Relaxed structures: MgZnO2

One point defect at a time was put into MgZnO2: O vacancy (next to 3 Mg and 1 Zn); Mg-on-Zn antisite. The perfect cell has 36 atoms. Its lattice was held, and the atoms relaxed.

A neutral O vacancy (next to 3 Mg and 1 Zn) in MgZnO2 (P3m1), 36-atom cell, relaxed in PBE (VASP):
{"group": "R3m", "cell": {"a": 9.9, "c": 15.623}, "sites": [["Mg", "9b", 0.1059, 0.553, 0.3936], ["Mg", "9b", 0.1102, 0.2203, 0.0553], ["Mg", "9b", 0.1107, 0.2213, 0.3913], ["O", "3a", 0, 0, 0.0936], ["O", "3a", 0, 0, 0.4287], ["O", "9b", 0.1092, 0.2184, 0.9269], ["O", "9b", 0.1107, 0.2213, 0.5992], ["O", "9b", 0.1111, 0.2221, 0.2634], ["O", "18c", 0.0019, 0.3337, 0.0937], ["Zn", "3a", 0, 0, 0.2217], ["Zn", "3a", 0, 0, 0.5571], ["Zn", "3a", 0, 0, 0.8682], ["Zn", "18c", 0.0004, 0.3336, 0.5562]]}
